Relaxed structures: ScPtAgIn

Films of ScPtAgIn with (110) faces were cut to different thicknesses. Each has the bulk's composition, and bare surfaces. The in-plane lattice was held at the bulk's, and all atoms relaxed.

ScPtAgIn (F-43m), relaxed in PBEsol:
{"group": "F-43m", "cell": {"a": 6.579}, "sites": [["Ag", "4d", 0.25, 0.25, 0.75], ["In", "4b", 0, 0, 0.5], ["Pt", "4c", 0.25, 0.25, 0.25], ["Sc", "4a", 0, 0, 0]]}

The (110) surface of ScPtAgIn (F-43m), 4.7 Å film, relaxed in r2SCAN:
8
Lattice="6.628 0 0 0 4.6867 0 0 0 15.3262" pbc="T T F"
Ag 1.683 0 6.174
In 6.547 2.343 6.397
Pt 4.936 0 6.688
Sc 3.404 2.343 6.757
Sc 0.09 0 8.569
Pt 1.622 2.343 8.639
In 3.233 0 8.929
Ag 4.997 2.343 9.152

The (110) surface of ScPtAgIn (F-43m), 4.7 Å film, relaxed in PBEsol:
8
Lattice="6.579 0 0 0 4.652 0 0 0 15.3262" pbc="T T F"
Ag 1.646 0 6.315
In 6.485 2.326 6.419
Sc 3.386 2.326 6.66
Pt 4.93 0 6.759
Pt 1.641 2.326 8.568
Sc 0.097 0 8.666
In 3.196 0 8.907
Ag 4.936 2.326 9.012

The (110) surface of ScPtAgIn (F-43m), 7.0 Å film, relaxed in r2SCAN:
12
Lattice="6.628 0 0 0 4.6867 0 0 0 17.6524" pbc="T T F"
Ag 1.51 0 6.203
In 6.568 2.343 6.305
Sc 3.32 2.343 6.614
Pt 5.011 0 6.759
Sc 0.128 0 8.826
In 3.257 0 8.826
Pt 1.716 2.343 8.826
Ag 5.162 2.343 8.826
Pt 5.011 0 10.893
Sc 3.32 2.343 11.039
In 6.568 2.343 11.347
Ag 1.51 0 11.449

The (110) surface of ScPtAgIn (F-43m), 7.0 Å film, relaxed in PBEsol:
12
Lattice="6.579 0 0 0 4.652 0 0 0 17.6524" pbc="T T F"
Ag 1.534 0 6.301
In 6.532 2.326 6.349
Sc 3.306 2.326 6.607
Pt 4.966 0 6.758
Sc 0.099 0 8.826
In 3.222 0 8.826
Pt 1.689 2.326 8.826
Ag 5.079 2.326 8.826
Pt 4.966 0 10.894
Sc 3.306 2.326 11.045
In 6.532 2.326 11.304
Ag 1.534 0 11.351

The (110) surface of ScPtAgIn (F-43m), 9.3 Å film, relaxed in r2SCAN:
16
Lattice="6.628 0 0 0 4.6867 0 0 0 19.9786" pbc="T T F"
Ag 1.484 0 6.079
In 6.552 2.343 6.291
Sc 3.238 2.343 6.627
Pt 4.986 0 6.734
Sc 0.14 0 8.716
In 3.287 0 8.8
Ag 5.069 2.343 8.798
Pt 1.755 2.343 8.947
Pt 5.069 0 11.031
Ag 1.755 0 11.181
In 6.601 2.343 11.178
Sc 3.454 2.343 11.262
Pt 1.672 2.343 13.245
Sc 6.552 0 13.352
In 3.238 0 13.687
Ag 4.798 2.343 13.899

The (110) surface of ScPtAgIn (F-43m), 9.3 Å film, relaxed in PBEsol:
16
Lattice="6.579 0 0 0 4.652 0 0 0 19.9786" pbc="T T F"
Ag 1.531 0 6.279
In 6.534 2.326 6.364
Sc 3.287 2.326 6.595
Pt 4.957 0 6.743
Sc 0.07 0 8.784
In 3.248 0 8.811
Ag 4.995 2.326 8.815
Pt 1.694 2.326 8.885
Pt 4.983 0 11.094
Ag 1.706 0 11.164
Sc 3.36 2.326 11.195
In 6.537 2.326 11.168
Pt 1.667 2.326 13.236
Sc 6.577 0 13.384
In 3.245 0 13.615
Ag 4.82 2.326 13.699

The (110) surface of ScPtAgIn (F-43m), 11.6 Å film, relaxed in r2SCAN:
20
Lattice="6.628 0 0 0 4.6867 0 0 0 22.3048" pbc="T T F"
Ag 1.518 0 6.238
In 6.559 2.343 6.324
Sc 3.319 2.343 6.535
Pt 4.999 0 6.697
Sc 0.065 0 8.766
In 3.279 0 8.787
Pt 1.734 2.343 8.831
Ag 5.024 2.343 8.813
Ag 1.657 0 11.152
Pt 4.985 0 11.152
In 0.007 2.343 11.152
Sc 3.325 2.343 11.152
Sc 0.065 0 13.539
In 3.279 0 13.518
Pt 1.734 2.343 13.474
Ag 5.024 2.343 13.491
Pt 4.999 0 15.607
Sc 3.319 2.343 15.77
In 6.559 2.343 15.98
Ag 1.518 0 16.067

The (110) surface of ScPtAgIn (F-43m), 11.6 Å film, relaxed in PBEsol:
20
Lattice="6.579 0 0 0 4.652 0 0 0 22.3048" pbc="T T F"
Ag 1.552 0 6.394
In 6.524 2.326 6.395
Sc 3.338 2.326 6.535
Pt 4.97 0 6.717
Sc 0.034 0 8.812
In 3.252 0 8.811
Pt 1.7 2.326 8.792
Ag 4.956 2.326 8.848
Ag 1.641 0 11.152
Pt 4.923 0 11.152
In 0.014 2.326 11.152
Sc 3.27 2.326 11.152
Sc 0.034 0 13.493
In 3.252 0 13.494
Pt 1.7 2.326 13.513
Ag 4.956 2.326 13.457
Pt 4.97 0 15.588
Sc 3.338 2.326 15.77
Ag 1.552 0 15.91
In 6.524 2.326 15.909
